Relaxed structures: SnTaS3Se

In SnTaS3Se, every Ta atom was replaced by V, Nb or W. Each began in the structure of SnTaS3Se, and the atoms and the lattice relaxed within its symmetry.

SnTaS3Se (P3m1), relaxed in r2SCAN+rVV10 (our DFT code):
{"group": "P3m1", "cell": {"a": 3.562, "c": 12.016}, "sites": [["S", "1b", "1/3", "2/3", 0.1222], ["S", "1c", "2/3", "1/3", 0.3674], ["S", "1c", "2/3", "1/3", 0.884], ["Se", "1b", "1/3", "2/3", 0.6305], ["Sn", "1a", 0, 0, 0.4927], ["Ta", "1a", 0, 0, 0.0032]]}

SnTaS3Se (P3m1), relaxed in rev-vdW-DF2 (CP2K):
{"group": "P3m1", "cell": {"a": 3.593, "c": 11.875}, "sites": [["S", "1b", "1/3", "2/3", 0.1248], ["S", "1c", "2/3", "1/3", 0.3608], ["S", "1c", "2/3", "1/3", 0.8839], ["Se", "1b", "1/3", "2/3", 0.6345], ["Sn", "1a", 0, 0, 0.4914], ["Ta", "1a", 0, 0, 0.0046]]}

SnVS3Se (P3m1), spin-polarized, unstable to distortion according to a learned potential, relaxed in r2SCAN+rVV10 (our DFT code):
{"group": "P3m1", "cell": {"a": 3.539, "c": 11.72}, "sites": [["S", "1b", "1/3", "2/3", 0.1145], ["S", "1c", "2/3", "1/3", 0.3635], ["S", "1c", "2/3", "1/3", 0.891], ["Se", "1b", "1/3", "2/3", 0.6356], ["Sn", "1a", 0, 0, 0.4923], ["V", "1a", 0, 0, 0.0031]]}

SnVS3Se (P3m1), spin-polarized, unstable to distortion according to a learned potential, relaxed in rVV10 (our DFT code):
{"group": "P3m1", "cell": {"a": 3.602, "c": 11.576}, "sites": [["S", "1b", "1/3", "2/3", 0.1163], ["S", "1c", "2/3", "1/3", 0.3583], ["S", "1c", "2/3", "1/3", 0.8902], ["Se", "1b", "1/3", "2/3", 0.6402], ["Sn", "1a", 0, 0, 0.4913], ["V", "1a", 0, 0, 0.0037]]}

SnVS3Se (P3m1), spin-polarized, unstable to distortion according to a learned potential, relaxed in LDA (VASP):
{"group": "P3m1", "cell": {"a": 3.481, "c": 11.18}, "sites": [["S", "1b", "1/3", "2/3", 0.1191], ["S", "1c", "2/3", "1/3", 0.3548], ["S", "1c", "2/3", "1/3", 0.8873], ["Se", "1b", "1/3", "2/3", 0.6438], ["Sn", "1a", 0, 0, 0.4915], ["V", "1a", 0, 0, 0.0035]]}

SnNbS3Se (P3m1), relaxed in r2SCAN+rVV10 (our DFT code):
{"group": "P3m1", "cell": {"a": 3.572, "c": 11.955}, "sites": [["Nb", "1a", 0, 0, 0.0031], ["S", "1b", "1/3", "2/3", 0.1235], ["S", "1c", "2/3", "1/3", 0.3671], ["S", "1c", "2/3", "1/3", 0.8825], ["Se", "1b", "1/3", "2/3", 0.6311], ["Sn", "1a", 0, 0, 0.4928]]}

SnNbS3Se (P3m1), relaxed in rVV10 (our DFT code):
{"group": "P3m1", "cell": {"a": 3.63, "c": 11.871}, "sites": [["Nb", "1a", 0, 0, 0.0037], ["S", "1b", "1/3", "2/3", 0.1257], ["S", "1c", "2/3", "1/3", 0.3626], ["S", "1c", "2/3", "1/3", 0.8812], ["Se", "1b", "1/3", "2/3", 0.6348], ["Sn", "1a", 0, 0, 0.4919]]}

SnNbS3Se (P3m1), relaxed in LDA (VASP):
{"group": "P3m1", "cell": {"a": 3.514, "c": 11.463}, "sites": [["Nb", "1a", 0, 0, 0.0036], ["S", "1b", "1/3", "2/3", 0.1296], ["S", "1c", "2/3", "1/3", 0.3595], ["S", "1c", "2/3", "1/3", 0.8772], ["Se", "1b", "1/3", "2/3", 0.6381], ["Sn", "1a", 0, 0, 0.492]]}

SnWS3Se (P3m1), unstable to distortion according to a learned potential, relaxed in r2SCAN+rVV10 (our DFT code):
{"group": "P3m1", "cell": {"a": 3.511, "c": 11.942}, "sites": [["S", "1b", "1/3", "2/3", 0.1203], ["S", "1c", "2/3", "1/3", 0.3651], ["S", "1c", "2/3", "1/3", 0.886], ["Se", "1b", "1/3", "2/3", 0.6327], ["Sn", "1a", 0, 0, 0.4926], ["W", "1a", 0, 0, 0.0033]]}

SnWS3Se (P3m1), unstable to distortion according to a learned potential, relaxed in rVV10 (our DFT code):
{"group": "P3m1", "cell": {"a": 3.577, "c": 11.839}, "sites": [["S", "1b", "1/3", "2/3", 0.1224], ["S", "1c", "2/3", "1/3", 0.3609], ["S", "1c", "2/3", "1/3", 0.8846], ["Se", "1b", "1/3", "2/3", 0.6366], ["Sn", "1a", 0, 0, 0.4919], ["W", "1a", 0, 0, 0.0037]]}

SnWS3Se (P3m1), unstable to distortion according to a learned potential, relaxed in LDA (VASP):
{"group": "P3m1", "cell": {"a": 3.468, "c": 11.456}, "sites": [["S", "1b", "1/3", "2/3", 0.126], ["S", "1c", "2/3", "1/3", 0.3578], ["S", "1c", "2/3", "1/3", 0.8813], ["Se", "1b", "1/3", "2/3", 0.6393], ["Sn", "1a", 0, 0, 0.4918], ["W", "1a", 0, 0, 0.0038]]}

SnWS3Se (P3m1), unstable to distortion according to a learned potential, relaxed in rev-vdW-DF2 (CP2K):
{"group": "P3m1", "cell": {"a": 3.548, "c": 11.791}, "sites": [["S", "1b", "1/3", "2/3", 0.1229], ["S", "1c", "2/3", "1/3", 0.3586], ["S", "1c", "2/3", "1/3", 0.8859], ["Se", "1b", "1/3", "2/3", 0.6367], ["Sn", "1a", 0, 0, 0.4913], ["W", "1a", 0, 0, 0.0046]]}

SnVS3Se (P3m1), held on the lattice of SnTaS3Se, spin-polarized, relaxed in r2SCAN+rVV10 (our DFT code):
{"group": "P3m1", "cell": {"a": 3.562, "c": 12.016}, "sites": [["S", "1b", "1/3", "2/3", 0.1111], ["S", "1c", "2/3", "1/3", 0.3674], ["S", "1c", "2/3", "1/3", 0.894], ["Se", "1b", "1/3", "2/3", 0.6319], ["Sn", "1a", 0, 0, 0.4927], ["V", "1a", 0, 0, 0.0029]]}

SnVS3Se (P3m1), held on the lattice of SnTaS3Se, spin-polarized, relaxed in rVV10 (our DFT code):
{"group": "P3m1", "cell": {"a": 3.623, "c": 11.937}, "sites": [["S", "1b", "1/3", "2/3", 0.1125], ["S", "1c", "2/3", "1/3", 0.3628], ["S", "1c", "2/3", "1/3", 0.8936], ["Se", "1b", "1/3", "2/3", 0.636], ["Sn", "1a", 0, 0, 0.4916], ["V", "1a", 0, 0, 0.0035]]}

SnVS3Se (P3m1), held on the lattice of SnTaS3Se, spin-polarized, relaxed in LDA (VASP):
{"group": "P3m1", "cell": {"a": 3.512, "c": 11.561}, "sites": [["S", "1b", "1/3", "2/3", 0.1142], ["S", "1c", "2/3", "1/3", 0.3605], ["S", "1c", "2/3", "1/3", 0.8915], ["Se", "1b", "1/3", "2/3", 0.6386], ["Sn", "1a", 0, 0, 0.492], ["V", "1a", 0, 0, 0.0032]]}
